Relaxed structures: ScTaB2

A uniaxial stress strained ScTaB2 along [010]. Positive strain is tensile. Indices refer to the conventional cell of the ordered crystal (Pmn21). The atoms and the rest of the lattice relaxed, so that the only stress is the imposed one.

ScTaB2 (Pmn21), -1.5% uniaxial strain along [010], relaxed in PBEsol (VASP):
{"group": "Pmn2_1", "cell": {"a": 3.143, "b": 6.334, "c": 4.721}, "sites": [["B", "2a", 0, 0.2321, 0.9027], ["B", "2a", 0, 0.7101, 0.597], ["Sc", "2a", 0, 0.0734, 0.3796], ["Ta", "2a", 0, 0.5693, 0.1207]]}

ScTaB2 (Pmn21), -0.75% uniaxial strain along [010], relaxed in PBEsol (VASP):
{"group": "Pmn2_1", "cell": {"a": 3.139, "b": 6.383, "c": 4.712}, "sites": [["B", "2a", 0, 0.2326, 0.9025], ["B", "2a", 0, 0.7099, 0.5974], ["Sc", "2a", 0, 0.0732, 0.3799], ["Ta", "2a", 0, 0.5689, 0.1202]]}

ScTaB2 (Pmn21), +0.75% uniaxial strain along [010], relaxed in PBEsol (VASP):
{"group": "Pmn2_1", "cell": {"a": 3.132, "b": 6.479, "c": 4.695}, "sites": [["B", "2a", 0, 0.2335, 0.9022], ["B", "2a", 0, 0.7095, 0.5979], ["Sc", "2a", 0, 0.073, 0.3806], ["Ta", "2a", 0, 0.568, 0.1193]]}

ScTaB2 (Pmn21), +1.5% uniaxial strain along [010], relaxed in PBEsol (VASP):
{"group": "Pmn2_1", "cell": {"a": 3.128, "b": 6.527, "c": 4.687}, "sites": [["B", "2a", 0, 0.234, 0.9021], ["B", "2a", 0, 0.7093, 0.5982], ["Sc", "2a", 0, 0.0729, 0.3808], ["Ta", "2a", 0, 0.5675, 0.1189]]}

ScTaB2 (Pmn21), +1.5% uniaxial strain along [010], other dimensions held, relaxed in PBEsol (VASP):
{"group": "Pmn2_1", "cell": {"a": 3.135, "b": 6.527, "c": 4.704}, "sites": [["B", "2a", 0, 0.2341, 0.9023], ["B", "2a", 0, 0.7093, 0.5978], ["Sc", "2a", 0, 0.0731, 0.3806], ["Ta", "2a", 0, 0.5673, 0.1193]]}
